Si4GePt3 (R3)

Si4GePt3 was modelled from Si4GeSn3 (R3; itself made from Si by substitution) by replacing Sn by Pt.

The geometry is from r2SCAN (our DFT code, 500 eV cutoff) under symmetry constraints. Single-point runs followed with the hybrid HSE06 (VASP). Values from PBEsol (our DFT code) and the machine-learned potential MACE-MPA-0 follow a separate relaxation.

Computing times, on virtual CPUs of a shared Intel Xeon server
Method | k-points | One run
r2SCAN (our DFT code) | 7×7×7 | 2.3 min on 1 CPU
r2SCAN (VASP) | 7×7×7 | not given
PBEsol (our DFT code) | 7×7×7 | 87 s on 1 CPU
LAK (VASP) | 7×7×7 | not given
rMS-RPBEl (VASP) | 7×7×7 | not given
HSE06 (VASP) | 6×6×6 | not given
MACE-MPA-0 | n/a | under 1 s on 1 CPU
One run is the wall time to compute the 8-atom cell from scratch, at fixed geometry with those k-points, plus any analysis of its bands, orbitals and charges, which differs between methods. HSE06 (VASP) takes its exact exchange from every second k-point along each axis.

An atom moved by 1.2 Å as the cell relaxed, so its bonds may not be those that it was built with. The cell's proportions changed by 32% as it relaxed. A machine-learned potential finds that this structure, once disturbed, distorts and gains at least 103 meV per atom. HSE06 tends to make a metal's bands too wide and its moments too large, so a GGA is often nearer to measurement. The density of states is a broadened average over interpolated bands, and can be 20% or more from the value at the Fermi level itself.

The crystal is trigonal (R3). Its primitive cell in POSCAR format:
Si4GePt3
1.0
4.1703 2.4077 2.2545
-4.1703 2.4077 2.2545
0 -4.8154 2.2545
Si Ge Pt
4 1 3
Direct
0.0184 0.4373 0.5341
0.5341 0.0184 0.4373
0.4373 0.5341 0.0184
0.8285 0.8285 0.8285
0.1866 0.1866 0.1866
0.8569 0.768 0.3702
0.3702 0.8569 0.768
0.768 0.3702 0.8569

At 0 K, PBEsol finds a vibration that is very soft or unstable.

Property | r2SCAN | HSE06 | PBEsol | MACE-MPA-0
Formation energy (eV/atom) | −0.161 | n/a | −0.221 | −0.216
Volume per atom (Å³) | 16.98 | n/a | 16.59 | 16.97
Density of states at E_F (states/eV per atom) | 0.24 | 0.15 | 0.32 | n/a
Highest phonon at Γ (cm⁻¹) | n/a | n/a | 339 | 318

It has no band gap in r2SCAN, and the states at the Fermi level are mainly Si p and Pt d. It has none in HSE06 either.